Pd5Pt3Se8 (P1)

Pd5Pt3Se8 was built from PdSe (P42/m) by replacing 37.5% of the Pd by Pt in an ordered pattern.

Method
VASP relaxed the cell in PBEsol, with PBE PAW potentials (Se, Pd, Pt), a 450 eV cutoff, Gaussian smearing of 0.1 eV. A copy was also relaxed with the machine-learned potential PET-OMat-S.

Computing times, on virtual CPUs of a shared server
Method | k-points | One run
PBEsol (VASP) | 4×4×4 | 2.9 min on 4 CPUs
r2SCAN (VASP) | 4×4×4 | 2.3 min on 16 CPUs
PET-OMat-S | n/a | under 1 s on 1 CPU
One run is the wall time to compute the 16-atom cell from scratch, at fixed geometry with those k-points, plus any analysis of its bands, orbitals and charges, which differs between methods.

Structure
The crystal is triclinic, P1 (No. 1), with a = 6.706 Å, b = 6.710 Å, c = 6.918 Å, α = 90.0°, β = 90.0°, γ = 90.0°. Its sites are Se (0.804, 0.694, 0.772), (0.306, 0.804, 0.273), (0.693, 0.197, 0.272), (0.196, 0.306, 0.773), (0.196, 0.307, 0.227), (0.694, 0.196, 0.728), (0.305, 0.805, 0.727), (0.804, 0.694, 0.229); Pt (0.473, 0.261, 0.000), (0.740, 0.473, 0.500), (0.000, 0.000, 0.750); Pd (0.265, 0.527, 0.500), (0.526, 0.736, 0.000), (0.499, 0.001, 0.500), (0.999, 0.500, 0.000), (0.000, 0.000, 0.250). Pd has 4 Se at 2.43 to 2.46 Å; Pt has 4 Se at 2.43 to 2.46 Å.

Properties
Method | Formation energy (eV/atom) | Volume per atom (Å³) | Bulk modulus (GPa)
PBEsol | −0.311 | 19.46 | n/a
PET-OMat-S | −0.320 | 20.41 | 104

It has no band gap in PBEsol.

Stability
At 0 K, PET-OMat-S finds no imaginary vibration in a supercell of 64 atoms.